Relaxed structures: NaOH

One point defect at a time was put into NaOH: O vacancy; Na vacancy; F interstitial. The perfect cell has 24 atoms. Its lattice was held, and the atoms relaxed.

A neutral O vacancy in NaOH (P21/m), 24-atom cell, relaxed in PBEsol:
23
Lattice="-1.814 3.3734 -5.4238 1.814 3.3734 5.4238 4.9922 0 -5.4488" pbc="T T T"
H 2.406 2.53 -7.728
O 2.429 2.53 -6.752
Na 4.141 0.894 -6.472
Na 4.141 4.166 -6.472
Na 2.436 2.53 -4.481
Na -1.003 2.53 -4.426
Na 2.483 5.903 -4.352
O 4.139 0.837 -4.158
O 0.738 4.222 -4.17
O 4.139 4.223 -4.158
H 4.184 1.217 -3.256
H 4.184 3.843 -3.256
H 0.787 4.217 -3.197
H 0.849 2.53 -2.353
H 0.693 5.903 -2.307
H 4.27 2.53 -1.537
O 0.899 2.53 -1.379
O 0.801 5.903 -1.338
Na 2.537 0.805 -1.05
Na 2.537 4.255 -1.05
Na 0.871 2.53 0.936
O 2.552 4.211 1.253
H 2.601 4.217 2.227

A neutral Na vacancy in NaOH (P21/m), 24-atom cell, spin-polarized, relaxed in PBEsol:
23
Lattice="-1.814 3.3734 -5.4238 1.814 3.3734 5.4238 4.9922 0 -5.4488" pbc="T T T"
H 2.45 2.633 -7.776
O 2.5 2.434 -6.821
Na 4.241 0.843 -6.443
Na 2.493 2.586 -4.49
Na 2.493 5.847 -4.49
O 0.72 4.217 -4.336
O 4.171 0.843 -4.066
O 4.172 4.217 -3.859
H 0.837 4.217 -3.367
H 4.586 0.843 -3.184
H 4.275 4.217 -2.885
H 4.264 2.427 -2.352
H 0.122 2.983 -1.687
H 0.122 5.451 -1.687
O 0.927 2.495 -1.434
O 4.314 2.626 -1.397
O 0.927 5.939 -1.434
Na 2.544 0.843 -1.199
Na 2.531 4.217 -1.15
Na 0.896 2.611 0.916
Na 0.896 5.823 0.916
O 2.623 4.217 1.148
H 2.657 4.217 2.127

A neutral F interstitial in NaOH (P21/m), 24-atom cell, spin-polarized, relaxed in PBEsol:
25
Lattice="-1.814 3.3734 -5.4238 1.814 3.3734 5.4238 4.9922 0 -5.4488" pbc="T T T"
H 2.317 2.53 -7.606
O 2.283 2.53 -6.629
Na 3.962 0.929 -6.35
Na 3.962 4.131 -6.35
Na 2.331 2.53 -4.292
O 3.991 0.755 -4.072
O 3.991 4.305 -4.072
O 0.623 4.105 -4.017
Na 2.303 5.903 -3.935
H 4.489 1.276 -3.384
H 4.489 3.784 -3.384
H 0.5 4.363 -3.083
O 5.312 2.53 -2.52
H 0.674 2.53 -2.311
H 4.594 2.53 -1.811
O 0.683 2.53 -1.334
O 0.851 5.903 -1.336
Na 2.422 0.797 -0.989
Na 2.422 4.263 -0.989
F 3.729 2.53 -0.647
Na 1.02 2.53 0.855
Na 0.715 5.903 1.039
O 2.437 4.328 1.407
H 2.314 4.07 2.341
H 1.847 2.53 3.51
